Relaxed structures: AlTaO4

In AlTaO4, one Ta atom in 4 was replaced by Zr or Mo. All runs used one cell of 24 atoms, in which the atoms and the lattice relaxed.

Zr substituting for Ta in AlTaO4 (P2/c), 1 in 4, spin-polarized, relaxed in PBEsol (VASP):
24
Lattice="-4.6927 0 4.6122 4.4153 0 5.2343 -4.554 5.4542 -0.3111" pbc="T T T"
Al -4.583 4.616 0.919
Ta -2.312 1.735 1.075
O -1.286 3.364 1.912
O -1.06 0.625 2.027
O -3.595 4.891 2.561
O -3.419 2.078 2.673
Ta -2.384 3.721 3.553
Al -0.104 0.861 3.692
O -5.897 2.078 4.09
O -5.721 4.891 4.201
O -1.332 2.126 4.324
O -1.173 4.83 4.515
O -3.749 0.539 4.968
O -3.521 3.4 5.097
O 0.852 0.625 5.358
O 1.077 3.364 5.473
Al -4.733 4.616 5.844
Zr -2.45 1.655 5.999
O -1.379 3.4 6.9
O -1.152 0.539 7.029
O -3.728 4.83 7.482
O -3.568 2.126 7.673
Ta -2.517 3.721 8.444
Al -0.243 0.818 8.616

Mo substituting for Ta in AlTaO4 (P2/c), 1 in 4, spin-polarized, relaxed in PBEsol (VASP):
24
Lattice="-4.7051 0 4.6511 4.3001 0 5.1492 -4.5026 5.4427 -0.249" pbc="T T T"
Al -4.536 4.615 0.988
Ta -2.302 1.746 1.101
O -1.084 0.595 2.021
O -1.284 3.384 1.96
O -3.605 4.808 2.628
O -3.421 2.068 2.695
Ta -2.384 3.68 3.582
Al -0.152 0.791 3.675
O -5.888 2.068 4.157
O -5.704 4.808 4.224
O -1.382 2.031 4.381
O -1.168 4.846 4.487
O -3.703 0.675 5.082
O -3.528 3.372 5.162
O 0.78 0.595 5.329
O 0.98 3.384 5.39
Al -4.773 4.615 5.864
Mo -2.504 1.777 6.001
O -1.481 3.372 6.84
O -1.306 0.675 6.919
O -3.841 4.846 7.514
O -3.627 2.031 7.62
Ta -2.625 3.68 8.42
Al -0.354 0.848 8.575
